Relaxed structures: CaMnF6

Films of CaMnF6 with (010) faces were cut to different thicknesses. Each has the bulk's composition, and bare surfaces. Indices refer to the conventional cell of the ordered crystal (C2/m). The in-plane lattice was held at the bulk's, and all atoms relaxed.

The (010) surface of CaMnF6 (C2/m), 5.7 Å film, spin-polarized, relaxed in HSE06:
16
Lattice="7.9451 0.0149 0 -0.0184 5.6204 0 0 0 18.4038" pbc="T T F"
F 0.165 1.562 6.322
F 7.762 4.074 6.322
F 6.103 2.587 7.549
Mn -0.009 2.81 7.487
F 1.824 3.049 7.549
Ca 3.963 2.818 8.122
F 0.181 1.576 8.884
F 7.746 4.059 8.884
F 3.782 1.241 9.52
F 4.144 4.394 9.52
Ca 0 0 10.282
Mn 3.973 0.007 10.917
F 5.806 0.246 10.855
F 2.121 5.389 10.855
F 3.799 1.256 12.082
F 4.128 4.379 12.082

The (010) surface of CaMnF6 (C2/m), 5.7 Å film, spin-polarized, relaxed in PBEsol:
16
Lattice="7.8175 0 0 -0.0284 5.5313 0 0 0 18.4038" pbc="T T F"
F 0.263 1.528 6.31
F 7.526 4.003 6.31
F 5.988 2.385 7.543
Mn -0.014 2.766 7.478
F 1.801 3.146 7.543
Ca 3.895 2.766 8.142
F 0.291 1.55 8.876
F 7.498 3.981 8.876
F 3.604 1.215 9.528
F 4.185 4.316 9.528
Ca 0 0 10.262
Mn 3.909 0 10.926
F 5.724 0.38 10.861
F 2.065 5.151 10.861
F 3.631 1.238 12.094
F 4.158 4.293 12.094

The (010) surface of CaMnF6 (C2/m), 5.7 Å film, spin-polarized, relaxed in r2SCAN:
16
Lattice="7.7393 -0.0306 0 -0.0498 5.4681 0 0 0 18.4038" pbc="T T F"
F 0.361 1.524 6.335
F 7.329 3.914 6.335
Mn -0.025 2.734 7.505
F 5.94 2.179 7.575
F 1.75 3.258 7.575
Ca 3.845 2.719 8.109
F 0.385 1.544 8.896
F 7.304 3.893 8.896
F 3.459 1.174 9.508
F 4.23 4.263 9.508
Ca 0 0 10.294
F 5.644 0.509 10.828
F 2.045 4.929 10.828
Mn 3.87 -0.015 10.899
F 3.484 1.195 12.069
F 4.206 4.242 12.069

The (010) surface of CaMnF6 (C2/m), 5.7 Å film, spin-polarized, relaxed in r2SCAN+rVV10:
16
Lattice="7.5437 -0.1699 0 -0.1476 5.3238 0 0 0 18.4038" pbc="T T F"
F 0.419 1.487 6.342
F 6.977 3.667 6.342
Mn -0.074 2.662 7.509
F 5.744 1.834 7.583
F 1.652 3.32 7.583
Ca 3.698 2.577 8.087
F 0.44 1.511 8.894
F 6.956 3.643 8.894
F 3.258 1.066 9.51
F 4.138 4.088 9.51
Ca 0 0 10.316
F 5.498 0.574 10.82
F 1.898 4.58 10.82
Mn 3.772 -0.085 10.895
F 3.279 1.09 12.062
F 4.117 4.064 12.062

The (010) surface of CaMnF6 (C2/m), 8.6 Å film, spin-polarized, relaxed in r2SCAN+rVV10:
24
Lattice="7.5437 -0.1699 0 -0.1476 5.3238 0 0 0 21.2574" pbc="T T F"
F 0.465 1.51 6.505
F 6.931 3.644 6.505
F 5.744 1.798 7.722
Mn -0.074 2.662 7.699
F 1.652 3.356 7.722
Ca 3.698 2.577 7.896
F 0.428 1.496 9.039
F 6.968 3.658 9.039
F 3.195 1.046 9.346
F 4.201 4.108 9.346
Mn 3.772 -0.085 10.629
Ca 0 0 10.629
F 5.376 0.709 10.629
F 2.02 4.445 10.629
F 3.195 1.046 11.911
F 4.201 4.108 11.911
F 0.428 1.496 12.218
F 6.968 3.658 12.218
Ca 3.698 2.577 13.361
F 5.744 1.798 13.535
F 1.652 3.356 13.535
Mn -0.074 2.662 13.558
F 0.465 1.51 14.752
F 6.931 3.644 14.752

The (010) surface of CaMnF6 (C2/m), 11.4 Å film, spin-polarized, relaxed in HSE06:
32
Lattice="7.9451 0.0149 0 -0.0184 5.6204 0 0 0 24.1109" pbc="T T F"
F 0.217 1.576 6.379
F 7.71 4.06 6.379
F 6.098 2.519 7.599
Mn -0.009 2.81 7.561
F 1.829 3.116 7.599
Ca 3.963 2.818 8.028
F 0.225 1.564 8.921
F 7.701 4.071 8.921
F 3.642 1.222 9.442
F 4.285 4.413 9.442
Ca 0 0 10.431
F 5.707 0.463 10.723
F 2.219 5.173 10.723
Mn 3.973 0.007 10.763
F 3.651 1.245 11.998
F 4.276 4.391 11.998
F 0.313 1.573 12.113
F 7.614 4.062 12.113
Mn -0.009 2.81 13.348
F 6.201 2.37 13.388
F 1.726 3.265 13.388
Ca 3.963 2.818 13.68
F 0.322 1.596 14.669
F 7.605 4.04 14.669
F 3.738 1.254 15.19
F 4.189 4.382 15.19
Ca 0 0 16.083
Mn 3.973 0.007 16.549
F 5.81 0.314 16.512
F 2.116 5.322 16.512
F 3.747 1.242 17.731
F 4.18 4.393 17.731

The (010) surface of CaMnF6 (C2/m), 11.4 Å film, spin-polarized, relaxed in PBEsol:
32
Lattice="7.8175 0 0 -0.0284 5.5313 0 0 0 24.1109" pbc="T T F"
F 0.281 1.538 6.375
F 7.508 3.994 6.375
F 5.981 2.365 7.598
Mn -0.014 2.766 7.559
F 1.809 3.166 7.598
Ca 3.895 2.766 8.062
F 0.29 1.534 8.922
F 7.499 3.997 8.922
F 3.494 1.194 9.458
F 4.295 4.338 9.458
Ca 0 0 10.425
F 5.619 0.561 10.735
F 2.17 4.97 10.735
Mn 3.909 0 10.782
F 3.513 1.219 12.022
F 4.276 4.312 12.022
F 0.382 1.546 12.089
F 7.408 3.985 12.089
Mn -0.014 2.766 13.329
F 6.093 2.205 13.376
F 1.696 3.327 13.376
Ca 3.895 2.766 13.686
F 0.4 1.572 14.653
F 7.389 3.959 14.653
F 3.604 1.232 15.188
F 4.185 4.3 15.188
Ca 0 0 16.049
F 5.732 0.401 16.513
F 2.058 5.13 16.513
Mn 3.909 0 16.552
F 3.614 1.228 17.736
F 4.175 4.303 17.736

The (010) surface of CaMnF6 (C2/m), 11.4 Å film, spin-polarized, relaxed in r2SCAN:
32
Lattice="7.7393 -0.0306 0 -0.0498 5.4681 0 0 0 24.1109" pbc="T T F"
F 0.371 1.532 6.379
F 7.319 3.905 6.379
F 5.93 2.172 7.611
Mn -0.025 2.734 7.564
F 1.759 3.265 7.611
Ca 3.845 2.719 8.021
F 0.376 1.529 8.923
F 7.314 3.909 8.923
F 3.404 1.162 9.449
F 4.285 4.275 9.449
Ca 0 0 10.437
F 5.555 0.618 10.722
F 2.134 4.819 10.722
Mn 3.87 -0.015 10.767
F 3.423 1.185 12.011
F 4.267 4.253 12.011
F 0.422 1.534 12.1
F 7.268 3.903 12.1
Mn -0.025 2.734 13.344
F 6.029 2.07 13.389
F 1.661 3.368 13.389
Ca 3.845 2.719 13.674
F 0.44 1.556 14.662
F 7.249 3.881 14.662
F 3.469 1.19 15.188
F 4.22 4.247 15.188
Ca 0 0 16.09
Mn 3.87 -0.015 16.547
F 5.654 0.516 16.5
F 2.036 4.922 16.5
F 3.474 1.186 17.732
F 4.215 4.251 17.732

The (010) surface of CaMnF6 (C2/m), 11.4 Å film, spin-polarized, relaxed in r2SCAN+rVV10:
32
Lattice="7.5437 -0.1699 0 -0.1476 5.3238 0 0 0 24.1109" pbc="T T F"
F 0.437 1.498 6.376
F 6.96 3.656 6.376
F 5.737 1.82 7.61
Mn -0.074 2.662 7.558
F 1.659 3.334 7.61
Ca 3.698 2.577 7.984
F 0.436 1.5 8.912
F 6.96 3.654 8.912
F 3.23 1.062 9.446
F 4.166 4.092 9.446
Ca 0 0 10.438
F 5.416 0.647 10.708
F 1.98 4.507 10.708
Mn 3.772 -0.085 10.758
F 3.251 1.081 12.004
F 4.145 4.073 12.004
F 0.447 1.496 12.107
F 6.949 3.657 12.107
F 5.826 1.76 13.403
Mn -0.074 2.662 13.353
F 1.57 3.394 13.403
Ca 3.698 2.577 13.673
F 0.468 1.515 14.665
F 6.928 3.639 14.665
F 3.262 1.077 15.199
F 4.134 4.077 15.199
Ca 0 0 16.127
F 5.505 0.587 16.501
F 1.891 4.567 16.501
Mn 3.772 -0.085 16.553
F 3.261 1.079 17.735
F 4.135 4.074 17.735

The (010) surface of CaMnF6 (C2/m), 14.3 Å film, spin-polarized, relaxed in HSE06:
40
Lattice="7.9451 0.0149 0 -0.0184 5.6204 0 0 0 26.9644" pbc="T T F"
F 0.246 1.582 6.457
F 7.681 4.053 6.457
Mn -0.009 2.81 7.645
F 6.106 2.481 7.663
F 1.821 3.154 7.663
Ca 3.963 2.818 7.967
F 0.246 1.566 8.998
F 7.68 4.069 8.998
F 3.606 1.21 9.36
F 4.321 4.425 9.36
Ca 0 0 10.537
F 5.689 0.512 10.65
F 2.238 5.123 10.65
Mn 3.973 0.007 10.667
F 3.614 1.235 11.911
F 4.313 4.401 11.911
F 0.277 1.569 12.21
F 7.65 4.067 12.21
F 6.176 2.417 13.482
Mn -0.009 2.81 13.482
Ca 3.963 2.818 13.482
F 1.751 3.218 13.482
F 0.277 1.569 14.755
F 7.65 4.067 14.755
F 3.614 1.235 15.054
F 4.313 4.401 15.054
Mn 3.973 0.007 16.298
F 5.689 0.512 16.315
F 2.238 5.123 16.315
Ca 0 0 16.428
F 3.606 1.21 17.605
F 4.321 4.425 17.605
F 0.246 1.566 17.966
F 7.68 4.069 17.966
Ca 3.963 2.818 18.998
F 6.106 2.481 19.301
Mn -0.009 2.81 19.32
F 1.821 3.154 19.301
F 0.246 1.582 20.508
F 7.681 4.053 20.508

The (010) surface of CaMnF6 (C2/m), 14.3 Å film, spin-polarized, relaxed in PBEsol:
40
Lattice="7.8175 0 0 -0.0284 5.5313 0 0 0 26.9644" pbc="T T F"
F 0.311 1.546 6.469
F 7.478 3.986 6.469
F 5.991 2.325 7.678
Mn -0.014 2.766 7.659
F 1.798 3.206 7.678
Ca 3.895 2.766 8.006
F 0.309 1.536 9.017
F 7.48 3.995 9.017
F 3.455 1.179 9.375
F 4.334 4.353 9.375
Ca 0 0 10.545
Mn 3.909 0 10.684
F 5.596 0.616 10.664
F 2.193 4.916 10.664
F 3.468 1.205 11.932
F 4.321 4.326 11.932
F 0.337 1.538 12.205
F 7.453 3.994 12.205
F 6.062 2.263 13.482
Mn -0.014 2.766 13.482
Ca 3.895 2.766 13.482
F 1.727 3.268 13.482
F 0.337 1.538 14.759
F 7.453 3.994 14.759
F 3.468 1.205 15.032
F 4.321 4.326 15.032
Mn 3.909 0 16.28
F 5.596 0.616 16.3
F 2.193 4.916 16.3
Ca 0 0 16.42
F 3.455 1.179 17.59
F 4.334 4.353 17.59
F 0.309 1.536 17.947
F 7.48 3.995 17.947
Ca 3.895 2.766 18.958
F 5.991 2.325 19.287
Mn -0.014 2.766 19.305
F 1.798 3.206 19.287
F 0.311 1.546 20.495
F 7.478 3.986 20.495

The (010) surface of CaMnF6 (C2/m), 14.3 Å film, spin-polarized, relaxed in r2SCAN:
40
Lattice="7.7393 -0.0306 0 -0.0498 5.4681 0 0 0 26.9644" pbc="T T F"
F 0.396 1.541 6.465
F 7.294 3.897 6.465
F 5.94 2.144 7.685
Mn -0.025 2.734 7.656
F 1.75 3.294 7.685
Ca 3.845 2.719 7.956
F 0.384 1.531 9.01
F 7.305 3.907 9.01
F 3.375 1.149 9.361
F 4.315 4.289 9.361
Ca 0 0 10.546
F 5.535 0.662 10.648
F 2.155 4.775 10.648
Mn 3.87 -0.015 10.667
F 3.385 1.171 11.918
F 4.305 4.267 11.918
F 0.387 1.526 12.206
F 7.302 3.912 12.206
F 6.001 2.116 13.482
Mn -0.025 2.734 13.482
Ca 3.845 2.719 13.482
F 1.689 3.321 13.482
F 0.387 1.526 14.759
F 7.302 3.912 14.759
F 3.385 1.171 15.047
F 4.305 4.267 15.047
Mn 3.87 -0.015 16.297
F 5.535 0.662 16.316
F 2.155 4.775 16.316
Ca 0 0 16.419
F 3.375 1.149 17.604
F 4.315 4.289 17.604
F 0.384 1.531 17.955
F 7.305 3.907 17.955
Ca 3.845 2.719 19.008
F 5.94 2.144 19.28
Mn -0.025 2.734 19.308
F 1.75 3.294 19.28
F 0.396 1.541 20.499
F 7.294 3.897 20.499

The (010) surface of CaMnF6 (C2/m), 14.3 Å film, spin-polarized, relaxed in r2SCAN+rVV10:
40
Lattice="7.5437 -0.1699 0 -0.1476 5.3238 0 0 0 26.9644" pbc="T T F"
F 0.456 1.503 6.454
F 6.941 3.651 6.454
Mn -0.074 2.662 7.642
F 5.746 1.801 7.673
F 1.65 3.353 7.673
Ca 3.698 2.577 7.908
F 0.435 1.5 8.992
F 6.962 3.654 8.992
F 3.21 1.05 9.349
F 4.186 4.104 9.349
Ca 0 0 10.54
F 5.398 0.681 10.632
F 1.999 4.472 10.632
Mn 3.772 -0.085 10.65
F 3.216 1.067 11.901
F 4.18 4.087 11.901
F 0.421 1.487 12.207
F 6.975 3.667 12.207
F 5.8 1.795 13.482
Ca 3.698 2.577 13.482
Mn -0.074 2.662 13.482
F 1.596 3.359 13.482
F 0.421 1.487 14.757
F 6.975 3.667 14.757
F 3.216 1.067 15.063
F 4.18 4.087 15.063
Mn 3.772 -0.085 16.314
F 5.398 0.681 16.332
F 1.999 4.472 16.332
Ca 0 0 16.424
F 3.21 1.05 17.615
F 4.186 4.104 17.615
F 0.435 1.5 17.972
F 6.962 3.654 17.972
Ca 3.698 2.577 19.056
F 5.746 1.801 19.291
Mn -0.074 2.662 19.322
F 1.65 3.353 19.291
F 0.456 1.503 20.51
F 6.941 3.651 20.51
